Relaxed structures: MgZn2O3

In MgZn2O3, every Mg atom was replaced by Ca or Cd. Each began in the structure of MgZn2O3, and the atoms and the lattice relaxed within its symmetry.

MgZn2O3 (P63mc), relaxed in r2SCAN:
{"group": "P6_3mc", "cell": {"a": 3.251, "c": 15.48}, "sites": [["Mg", "2b", "1/3", "2/3", 0.3315], ["O", "2b", "1/3", "2/3", 0.1278], ["O", "2b", "1/3", "2/3", 0.4595], ["O", "2b", "1/3", "2/3", 0.7949], ["Zn", "2b", "1/3", "2/3", 0.667], ["Zn", "2b", "1/3", "2/3", 0.9997]]}

CaZn2O3 (P63mc), relaxed in PBEsol:
{"group": "P6_3mc", "cell": {"a": 3.392, "c": 16.199}, "sites": [["Ca", "2b", "1/3", "2/3", 0.3317], ["O", "2b", "1/3", "2/3", 0.1281], ["O", "2b", "1/3", "2/3", 0.4722], ["O", "2b", "1/3", "2/3", 0.7806], ["Zn", "2b", "1/3", "2/3", 0.0072], ["Zn", "2b", "1/3", "2/3", 0.6604]]}

CdZn2O3 (P63mc), relaxed in r2SCAN:
{"group": "P6_3mc", "cell": {"a": 3.324, "c": 16.516}, "sites": [["Cd", "2b", "1/3", "2/3", 0.3372], ["O", "2b", "1/3", "2/3", 0.1254], ["O", "2b", "1/3", "2/3", 0.4706], ["O", "2b", "1/3", "2/3", 0.7789], ["Zn", "2b", "1/3", "2/3", 0.0068], ["Zn", "2b", "1/3", "2/3", 0.6614]]}

CdZn2O3 (P63mc), held on the lattice of MgZn2O3, relaxed in r2SCAN:
{"group": "P6_3mc", "cell": {"a": 3.251, "c": 15.48}, "sites": [["Cd", "2b", "1/3", "2/3", 0.3369], ["O", "2b", "1/3", "2/3", 0.1276], ["O", "2b", "1/3", "2/3", 0.4744], ["O", "2b", "1/3", "2/3", 0.7793], ["Zn", "2b", "1/3", "2/3", 0.0045], ["Zn", "2b", "1/3", "2/3", 0.6576]]}

CdZn2O3 (P63mc), held on the lattice of MgZn2O3, relaxed in PBEsol:
{"group": "P6_3mc", "cell": {"a": 3.252, "c": 15.48}, "sites": [["Cd", "2b", "1/3", "2/3", 0.3371], ["O", "2b", "1/3", "2/3", 0.1276], ["O", "2b", "1/3", "2/3", 0.4743], ["O", "2b", "1/3", "2/3", 0.7795], ["Zn", "2b", "1/3", "2/3", 0.0042], ["Zn", "2b", "1/3", "2/3", 0.6577]]}
